Relaxed structures: CoCuAl

Hydrostatic pressure was applied to CoCuAl. The atoms and the lattice relaxed at each pressure.

CoCuAl (Imma), at 4 GPa, spin-polarized, relaxed in PBEsol (Quantum ESPRESSO):
{"group": "Imma", "cell": {"a": 4.559, "b": 4.669, "c": 6.712}, "sites": [["Al", "4e", 0, 0.25, 0.8693], ["Co", "4b", 0, 0, 0.5], ["Cu", "4c", 0.25, 0.25, 0.25]]}

CoCuAl (Imma), at 8 GPa, spin-polarized, relaxed in PBEsol (Quantum ESPRESSO):
{"group": "Imma", "cell": {"a": 4.53, "b": 4.642, "c": 6.657}, "sites": [["Al", "4e", 0, 0.25, 0.8696], ["Co", "4b", 0, 0, 0.5], ["Cu", "4c", 0.25, 0.25, 0.25]]}

CoCuAl (Imma), at 12 GPa, spin-polarized, relaxed in PBEsol (Quantum ESPRESSO):
{"group": "Imma", "cell": {"a": 4.503, "b": 4.617, "c": 6.605}, "sites": [["Al", "4e", 0, 0.25, 0.8697], ["Co", "4b", 0, 0, 0.5], ["Cu", "4c", 0.25, 0.25, 0.25]]}
